Sn3Ge3S4Te2 (Cm)

This crystal was derived from Sn3Ge3Se4Te2 (Cm; itself made from GeSe by substitution) by replacing Se by S.

Our DFT code relaxed the cell in PBEsol, with our DFT code's soft PAW datasets, plane waves to 420 eV, Gaussian smearing of 0.02 eV. That geometry also served for the hybrid HSE06 (VASP). A copy was also relaxed with the machine-learned potential PET-OMAD-S.

Computing times, on virtual CPUs of a shared AMD EPYC server
Method | k-points | One run
PBEsol (our DFT code) | 6×3×6 | 94 s on 1 CPU
r2SCAN50 (VASP) | 3×2×3 | not given
HSE06 (VASP) | 3×2×3 | not given
PET-OMAD-S | n/a | under 1 s on 1 CPU
One run is the wall time to compute the 12-atom cell from scratch, at fixed geometry with those k-points, plus any analysis of its bands, orbitals and charges, which differs between methods.

Spin-orbit coupling is left out of the properties listed below, though the crystal holds Te. The formation energy's elemental references include the S8 molecule.

{"space_group": "Cm (No. 8)", "abc_angstrom": [17.779, 4.046, 8.182], "angles": [90, 101.17, 90], "sites": [["Ge", "2a", 0.6554, 0, 0.3313], ["Ge", "2a", 0.317, 0, 0.6741], ["Ge", "2a", 0.6629, 0, 0.8072], ["S", "2a", 0.8281, 0, 0.9094], ["S", "2a", 0.5113, 0, 0.2622], ["S", "2a", 0.1758, 0, 0.6129], ["S", "2a", 0.5153, 0, 0.7615], ["Sn", "2a", 0.9917, 0, 0.9747], ["Sn", "2a", 0.3378, 0, 0.1407], ["Sn", "2a", 0.0047, 0, 0.4924], ["Te", "2a", 0.1679, 0, 0.0978], ["Te", "2a", 0.832, 0, 0.4356]]}

Property | Method and value
Band gap (eV) | HSE06 gives 0.28
Formation energy (eV/atom) | PBEsol gives −0.287, PET-OMAD-S gives −0.285
Volume per atom (Å³) | PBEsol gives 24.06, PET-OMAD-S gives 24.13
Bulk modulus (GPa) | PBEsol gives 37, PET-OMAD-S gives 38

SOGGA in the program VASP has no result, as its relaxation didn't settle in 14 steps. r2SCAN in our DFT code has no result, as its relaxation didn't settle in 14 steps.

The polar vibrations of monochalcogenides of Ge, Sn or Pb are sensitive to the pseudopotential, the basis and, with a narrow gap or none, the k-mesh. Under one functional, two programs can differ on them by tens of cm⁻¹, and even on whether the cell is stable, so a difference between methods needn't come from the functional. At 0 K, PBEsol finds no imaginary vibration at the zone centre.